Relaxed structures: BaSrHf2O6

A uniaxial stress strained BaSrHf2O6 along [110]. Positive strain is tensile. The atoms and the rest of the lattice relaxed, so that the only stress is the imposed one.

BaSrHf2O6 (P4/mmm), unstable to distortion according to a learned potential, relaxed in RPBE (VASP):
{"group": "P4/mmm", "cell": {"a": 4.199, "c": 8.398}, "sites": [["Ba", "1d", 0.5, 0.5, 0.5], ["Hf", "2g", 0, 0, 0.2468], ["O", "1a", 0, 0, 0], ["O", "1b", 0, 0, 0.5], ["O", "4i", 0, 0.5, 0.2441], ["Sr", "1c", 0.5, 0.5, 0]]}

BaSrHf2O6 (P4/mmm), -1% uniaxial strain along [110], relaxed in r2SCAN (VASP):
{"group": "Cmmm", "cell": {"a": 5.788, "b": 5.868, "c": 8.281}, "sites": [["Ba", "2c", 0, 0.5, 0.5], ["Hf", "4k", 0, 0, 0.2466], ["O", "2a", 0, 0, 0], ["O", "2d", 0, 0, 0.5], ["O", "8m", 0.25, 0.25, 0.2436], ["Sr", "2b", 0, 0.5, 0]]}

BaSrHf2O6 (P4/mmm), -1% uniaxial strain along [110], relaxed in PBE (Quantum ESPRESSO):
{"group": "Cmmm", "cell": {"a": 5.834, "b": 5.914, "c": 8.347}, "sites": [["Ba", "2c", 0, 0.5, 0.5], ["Hf", "4k", 0, 0, 0.2467], ["O", "2a", 0, 0, 0], ["O", "2d", 0, 0, 0.5], ["O", "8m", 0.25, 0.25, 0.2438], ["Sr", "2b", 0, 0.5, 0]]}

BaSrHf2O6 (P4/mmm), -1% uniaxial strain along [110], relaxed in RPBE (VASP):
{"group": "Cmmm", "cell": {"a": 5.878, "b": 5.958, "c": 8.412}, "sites": [["Ba", "2c", 0, 0.5, 0.5], ["Hf", "4k", 0, 0, 0.2467], ["O", "2a", 0, 0, 0], ["O", "2d", 0, 0, 0.5], ["O", "8m", 0.25, 0.25, 0.244], ["Sr", "2b", 0, 0.5, 0]]}

BaSrHf2O6 (P4/mmm), -1% uniaxial strain along [110], relaxed in PBEsol (SIESTA):
{"group": "Cmmm", "cell": {"a": 5.777, "b": 5.858, "c": 8.265}, "sites": [["Ba", "2c", 0, 0.5, 0.5], ["Hf", "4k", 0, 0, 0.2469], ["O", "2a", 0, 0, 0], ["O", "2d", 0, 0, 0.5], ["O", "8m", 0.25, 0.25, 0.2438], ["Sr", "2b", 0, 0.5, 0]]}

BaSrHf2O6 (P4/mmm), +1% uniaxial strain along [110], relaxed in r2SCAN (VASP):
{"group": "Cmmm", "cell": {"a": 5.826, "b": 5.905, "c": 8.256}, "sites": [["Ba", "2d", 0, 0, 0.5], ["Hf", "4l", 0, 0.5, 0.2467], ["O", "2b", 0, 0.5, 0], ["O", "2c", 0, 0.5, 0.5], ["O", "8m", 0.25, 0.25, 0.2437], ["Sr", "2a", 0, 0, 0]]}

BaSrHf2O6 (P4/mmm), +1% uniaxial strain along [110], relaxed in PBE (Quantum ESPRESSO):
{"group": "Cmmm", "cell": {"a": 5.873, "b": 5.952, "c": 8.32}, "sites": [["Ba", "2d", 0, 0, 0.5], ["Hf", "4l", 0, 0.5, 0.2468], ["O", "2b", 0, 0.5, 0], ["O", "2c", 0, 0.5, 0.5], ["O", "8m", 0.25, 0.25, 0.2439], ["Sr", "2a", 0, 0, 0]]}

BaSrHf2O6 (P4/mmm), +1% uniaxial strain along [110], relaxed in RPBE (VASP):
{"group": "Cmmm", "cell": {"a": 5.919, "b": 5.997, "c": 8.384}, "sites": [["Ba", "2d", 0, 0, 0.5], ["Hf", "4l", 0, 0.5, 0.2468], ["O", "2b", 0, 0.5, 0], ["O", "2c", 0, 0.5, 0.5], ["O", "8m", 0.25, 0.25, 0.2441], ["Sr", "2a", 0, 0, 0]]}

BaSrHf2O6 (P4/mmm), +1% uniaxial strain along [110], relaxed in PBEsol (SIESTA):
{"group": "Cmmm", "cell": {"a": 5.814, "b": 5.894, "c": 8.242}, "sites": [["Ba", "2d", 0, 0, 0.5], ["Hf", "4l", 0, 0.5, 0.247], ["O", "2b", 0, 0.5, 0], ["O", "2c", 0, 0.5, 0.5], ["O", "8m", 0.25, 0.25, 0.2439], ["Sr", "2a", 0, 0, 0]]}

BaSrHf2O6 (P4/mmm), +2% uniaxial strain along [110], relaxed in r2SCAN (VASP):
{"group": "Cmmm", "cell": {"a": 5.807, "b": 5.964, "c": 8.244}, "sites": [["Ba", "2d", 0, 0, 0.5], ["Hf", "4l", 0, 0.5, 0.2468], ["O", "2b", 0, 0.5, 0], ["O", "2c", 0, 0.5, 0.5], ["O", "8m", 0.25, 0.25, 0.2437], ["Sr", "2a", 0, 0, 0]]}

BaSrHf2O6 (P4/mmm), +2% uniaxial strain along [110], relaxed in PBE (Quantum ESPRESSO):
{"group": "Cmmm", "cell": {"a": 5.853, "b": 6.011, "c": 8.308}, "sites": [["Ba", "2d", 0, 0, 0.5], ["Hf", "4l", 0, 0.5, 0.2468], ["O", "2b", 0, 0.5, 0], ["O", "2c", 0, 0.5, 0.5], ["O", "8m", 0.25, 0.25, 0.244], ["Sr", "2a", 0, 0, 0]]}

BaSrHf2O6 (P4/mmm), +2% uniaxial strain along [110], relaxed in RPBE (VASP):
{"group": "Cmmm", "cell": {"a": 5.901, "b": 6.056, "c": 8.371}, "sites": [["Ba", "2d", 0, 0, 0.5], ["Hf", "4l", 0, 0.5, 0.2469], ["O", "2b", 0, 0.5, 0], ["O", "2c", 0, 0.5, 0.5], ["O", "8m", 0.25, 0.25, 0.2442], ["Sr", "2a", 0, 0, 0]]}

BaSrHf2O6 (P4/mmm), +2% uniaxial strain along [110], relaxed in PBEsol (SIESTA):
{"group": "Cmmm", "cell": {"a": 5.794, "b": 5.952, "c": 8.231}, "sites": [["Ba", "2d", 0, 0, 0.5], ["Hf", "4l", 0, 0.5, 0.2471], ["O", "2b", 0, 0.5, 0], ["O", "2c", 0, 0.5, 0.5], ["O", "8m", 0.25, 0.25, 0.244], ["Sr", "2a", 0, 0, 0]]}

BaSrHf2O6 (P4/mmm), +2% uniaxial strain along [110], other dimensions held, relaxed in r2SCAN (VASP):
{"group": "Cmmm", "cell": {"a": 5.847, "b": 5.964, "c": 8.269}, "sites": [["Ba", "2d", 0, 0, 0.5], ["Hf", "4l", 0, 0.5, 0.2467], ["O", "2b", 0, 0.5, 0], ["O", "2c", 0, 0.5, 0.5], ["O", "8m", 0.25, 0.25, 0.2438], ["Sr", "2a", 0, 0, 0]]}

BaSrHf2O6 (P4/mmm), +2% uniaxial strain along [110], other dimensions held, relaxed in PBE (Quantum ESPRESSO):
{"group": "Cmmm", "cell": {"a": 5.893, "b": 6.011, "c": 8.333}, "sites": [["Ba", "2d", 0, 0, 0.5], ["Hf", "4l", 0, 0.5, 0.2468], ["O", "2b", 0, 0.5, 0], ["O", "2c", 0, 0.5, 0.5], ["O", "8m", 0.25, 0.25, 0.244], ["Sr", "2a", 0, 0, 0]]}

BaSrHf2O6 (P4/mmm), +2% uniaxial strain along [110], other dimensions held, relaxed in RPBE (VASP):
{"group": "Cmmm", "cell": {"a": 5.938, "b": 6.056, "c": 8.398}, "sites": [["Ba", "2d", 0, 0, 0.5], ["Hf", "4l", 0, 0.5, 0.2468], ["O", "2b", 0, 0.5, 0], ["O", "2c", 0, 0.5, 0.5], ["O", "8m", 0.25, 0.25, 0.2442], ["Sr", "2a", 0, 0, 0]]}

BaSrHf2O6 (P4/mmm), +2% uniaxial strain along [110], other dimensions held, relaxed in PBEsol (SIESTA):
{"group": "Cmmm", "cell": {"a": 5.836, "b": 5.952, "c": 8.253}, "sites": [["Ba", "2d", 0, 0, 0.5], ["Hf", "4l", 0, 0.5, 0.247], ["O", "2b", 0, 0.5, 0], ["O", "2c", 0, 0.5, 0.5], ["O", "8m", 0.25, 0.25, 0.244], ["Sr", "2a", 0, 0, 0]]}
